Relaxed structures: Hf3ZrSe7Te

Biaxial strain was applied to a sheet of Hf3ZrSe7Te in its plane. Positive strain is tensile. Only the atoms relaxed in the strained cells.

A sheet of Hf3ZrSe7Te, relaxed in PBEsol (VASP):
12
Lattice="3.7221 0 0 0 12.9511 0 0 0 16.4526" pbc="T T F"
Te 1.861 1.126 6.453
Se 0 4.362 6.799
Se 1.861 7.535 6.804
Se 0 10.726 6.778
Zr 0 12.914 8.344
Hf 1.861 3.295 8.364
Hf 0 6.492 8.385
Hf 1.861 9.691 8.351
Se 0 2.155 9.872
Se 1.861 5.405 9.945
Se 0 8.634 9.938
Se 1.861 11.846 9.9

A sheet of Hf3ZrSe7Te, +1.2% biaxial strain in its plane, relaxed in PBEsol (VASP):
12
Lattice="3.7672 0 0 0 13.1065 0 0 0 16.4526" pbc="T T F"
Te 1.884 1.135 6.482
Se 0 4.413 6.818
Se 1.884 7.626 6.822
Se 0 10.856 6.8
Hf 1.884 9.806 8.348
Zr 0 13.071 8.35
Hf 1.884 3.335 8.363
Hf 0 6.569 8.381
Se 0 2.186 9.853
Se 1.884 5.473 9.922
Se 0 8.736 9.915
Se 1.884 11.985 9.879

A sheet of Hf3ZrSe7Te, +2.4% biaxial strain in its plane, relaxed in PBEsol (VASP):
12
Lattice="3.8118 0 0 0 13.2619 0 0 0 16.4526" pbc="T T F"
Te 1.906 1.146 6.509
Se 0 4.465 6.837
Se 1.906 7.717 6.839
Se 0 10.986 6.821
Hf 1.906 9.921 8.345
Hf 1.906 3.376 8.364
Hf 0 6.646 8.378
Zr 0 13.225 8.356
Se 0 2.215 9.833
Se 1.906 5.542 9.9
Se 0 8.838 9.892
Se 1.906 12.124 9.859

A sheet of Hf3ZrSe7Te, +4.8% biaxial strain in its plane, relaxed in PBEsol (VASP):
12
Lattice="3.9012 0 0 0 13.5727 0 0 0 16.4526" pbc="T T F"
Te 1.951 1.173 6.559
Se 0 4.568 6.88
Se 1.951 7.898 6.874
Se 0 11.246 6.861
Hf 1.951 10.148 8.337
Hf 1.951 3.461 8.371
Hf 0 6.802 8.373
Zr 0 13.531 8.367
Se 0 2.271 9.791
Se 0 9.043 9.844
Se 1.951 12.4 9.817
Se 1.951 5.681 9.857
